WRuCo4 (F-43m)

WRuCo4 was derived from NbRuCo4 (F-43m) by replacing Nb by W.

The geometry is from PBEsol (Quantum ESPRESSO, 100 Ry cutoff) under symmetry constraints. Single-point runs followed with the hybrid HSE06 (VASP). Values from the machine-learned potential PET-OMat-S and r2SCAN (VASP) follow a separate relaxation.

Computing times, on virtual CPUs of a shared Intel Xeon server
Method | k-points | One run
PBEsol (Quantum ESPRESSO) | 10×10×10 | 4.1 min on 8 CPUs
r2SCAN (VASP) | 10×10×10 | not given
rMS-RPBEl (VASP) | 10×10×10 | not given
HSE06 (VASP) | 8×8×8 | not given
PET-OMat-S | n/a | under 1 s on 1 CPU
PBEsol+DMFT (w2dynamics) | 16×16×16 | not given
One run is the wall time to compute the 6-atom cell from scratch, at fixed geometry with those k-points, plus any analysis of its bands, orbitals and charges, which differs between methods. HSE06 (VASP) takes its exact exchange from every second k-point along each axis. DMFT's k-points and times are for primitive cells, which can have fewer atoms, and one run covers its bands and all the iterations of its loop.

HSE06 tends to make a metal's bands too wide and its moments too large, so a GGA is often nearer to measurement. The density of states is a broadened average over interpolated bands, and can be 20% or more from the value at the Fermi level itself. Bulk WRuCo4 was computed with parallel spins. At its relaxed geometry under PBEsol, one antiparallel start ends about 20 meV per magnetic atom higher, and no other order was tried.

{"space_group": "F-43m (No. 216)", "abc_angstrom": [6.501, 6.501, 6.501], "angles": [90, 90, 90], "sites": [["Co", "16e", 0.1246, 0.1246, 0.6246], ["W", "4a", 0, 0, 0], ["Ru", "4c", 0.25, 0.25, 0.25]]}

Property | Method and value
Formation energy (eV/atom) | PBEsol gives 0.031, PET-OMat-S gives 0.053
Spin moment per atom (μB) | PBEsol gives 0.67, HSE06 gives 1.32, r2SCAN gives 1.27
Volume per atom (Å³) | PBEsol gives 11.45, PET-OMat-S gives 11.90
Bulk modulus (GPa) | PET-OMat-S gives 149
Density of states at E_F (states/eV per atom) | PBEsol gives 1.72, HSE06 gives 0.34, r2SCAN gives 0.84

It has no band gap in PBEsol, and the states at the Fermi level are mainly Co d. It has none in HSE06 either. In VASP, PBEsol gives a spin moment per atom of 0.58 μB. LDA in the program VASP disagrees on the spin moment per atom, giving 0.32 μB. Dynamical mean-field theory (PBEsol+DMFT in w2dynamics; U = 7.3 eV and J = 0.88 eV on Co d; U = 4.7 eV and J = 0.62 eV on Ru d) describes the paramagnet at 600 K. Such results depend on U and J. The paramagnet is a Fermi liquid. It has a mass enhancement of 1.6 and no large unscreened d moment.

At 0 K, PET-OMat-S finds no imaginary vibration in a supercell of 48 atoms. In PBEsol it is unstable against its elements.